Relaxed structures: GaAl4Sb3As2

In GaAl4Sb3As2, every Ga atom was replaced by B or In. Each began in the structure of GaAl4Sb3As2, and the atoms and the lattice relaxed within its symmetry.

BAl4Sb3As2 (R3m), unstable to distortion according to a learned potential, relaxed in PBEsol:
{"group": "R3m", "cell": {"a": 4.108, "c": 50.889}, "sites": [["Al", "3a", 0, 0, 0.0087], ["Al", "3a", 0, 0, 0.1973], ["Al", "3a", 0, 0, 0.603], ["Al", "3a", 0, 0, 0.7915], ["As", "3a", 0, 0, 0.057], ["As", "3a", 0, 0, 0.4427], ["B", "3a", 0, 0, 0.4021], ["Sb", "3a", 0, 0, 0.2492], ["Sb", "3a", 0, 0, 0.6549], ["Sb", "3a", 0, 0, 0.8436]]}

BAl4Sb3As2 (R3m), unstable to distortion according to a learned potential, relaxed in HSE06:
{"group": "R3m", "cell": {"a": 4.119, "c": 50.91}, "sites": [["Al", "3a", 0, 0, 0.2084], ["Al", "3a", 0, 0, 0.3971], ["Al", "3a", 0, 0, 0.8027], ["Al", "3a", 0, 0, 0.9916], ["As", "3a", 0, 0, 0.5571], ["As", "3a", 0, 0, 0.9433], ["B", "3a", 0, 0, 0.5978], ["Sb", "3a", 0, 0, 0.1562], ["Sb", "3a", 0, 0, 0.3452], ["Sb", "3a", 0, 0, 0.7507]]}

InAl4Sb3As2 (R3m), relaxed in r2SCAN:
{"group": "R3m", "cell": {"a": 4.289, "c": 52.541}, "sites": [["Al", "3a", 0, 0, 0.2027], ["Al", "3a", 0, 0, 0.399], ["Al", "3a", 0, 0, 0.8009], ["Al", "3a", 0, 0, 0.9972], ["As", "3a", 0, 0, 0.5494], ["As", "3a", 0, 0, 0.9506], ["In", "3a", 0, 0, 0.6], ["Sb", "3a", 0, 0, 0.1519], ["Sb", "3a", 0, 0, 0.3483], ["Sb", "3a", 0, 0, 0.7501]]}

InAl4Sb3As2 (R3m), relaxed in PBEsol:
{"group": "R3m", "cell": {"a": 4.277, "c": 52.379}, "sites": [["Al", "3a", 0, 0, 0.2028], ["Al", "3a", 0, 0, 0.399], ["Al", "3a", 0, 0, 0.8009], ["Al", "3a", 0, 0, 0.9972], ["As", "3a", 0, 0, 0.5494], ["As", "3a", 0, 0, 0.9504], ["In", "3a", 0, 0, 0.5999], ["Sb", "3a", 0, 0, 0.152], ["Sb", "3a", 0, 0, 0.3483], ["Sb", "3a", 0, 0, 0.7501]]}

InAl4Sb3As2 (R3m), relaxed in HSE06:
{"group": "R3m", "cell": {"a": 4.286, "c": 52.506}, "sites": [["Al", "3a", 0, 0, 0.2027], ["Al", "3a", 0, 0, 0.3991], ["Al", "3a", 0, 0, 0.8008], ["Al", "3a", 0, 0, 0.9973], ["As", "3a", 0, 0, 0.5494], ["As", "3a", 0, 0, 0.9506], ["In", "3a", 0, 0, 0.6], ["Sb", "3a", 0, 0, 0.1518], ["Sb", "3a", 0, 0, 0.3483], ["Sb", "3a", 0, 0, 0.7501]]}

InAl4Sb3As2 (R3m), held on the lattice of GaAl4Sb3As2, relaxed in r2SCAN:
{"group": "R3m", "cell": {"a": 4.231, "c": 51.837}, "sites": [["Al", "3a", 0, 0, 0.2029], ["Al", "3a", 0, 0, 0.399], ["Al", "3a", 0, 0, 0.8009], ["Al", "3a", 0, 0, 0.9972], ["As", "3a", 0, 0, 0.5492], ["As", "3a", 0, 0, 0.9505], ["In", "3a", 0, 0, 0.5998], ["Sb", "3a", 0, 0, 0.152], ["Sb", "3a", 0, 0, 0.3483], ["Sb", "3a", 0, 0, 0.7502]]}

InAl4Sb3As2 (R3m), held on the lattice of GaAl4Sb3As2, relaxed in PBEsol:
{"group": "R3m", "cell": {"a": 4.221, "c": 51.705}, "sites": [["Al", "3a", 0, 0, 0.203], ["Al", "3a", 0, 0, 0.399], ["Al", "3a", 0, 0, 0.8009], ["Al", "3a", 0, 0, 0.9972], ["As", "3a", 0, 0, 0.5492], ["As", "3a", 0, 0, 0.9503], ["In", "3a", 0, 0, 0.5998], ["Sb", "3a", 0, 0, 0.1521], ["Sb", "3a", 0, 0, 0.3483], ["Sb", "3a", 0, 0, 0.7502]]}

InAl4Sb3As2 (R3m), held on the lattice of GaAl4Sb3As2, relaxed in HSE06:
{"group": "R3m", "cell": {"a": 4.229, "c": 51.83}, "sites": [["Al", "3a", 0, 0, 0.0027], ["Al", "3a", 0, 0, 0.1991], ["Al", "3a", 0, 0, 0.6009], ["Al", "3a", 0, 0, 0.7972], ["As", "3a", 0, 0, 0.0495], ["As", "3a", 0, 0, 0.4507], ["In", "3a", 0, 0, 0.4001], ["Sb", "3a", 0, 0, 0.2499], ["Sb", "3a", 0, 0, 0.6517], ["Sb", "3a", 0, 0, 0.848]]}
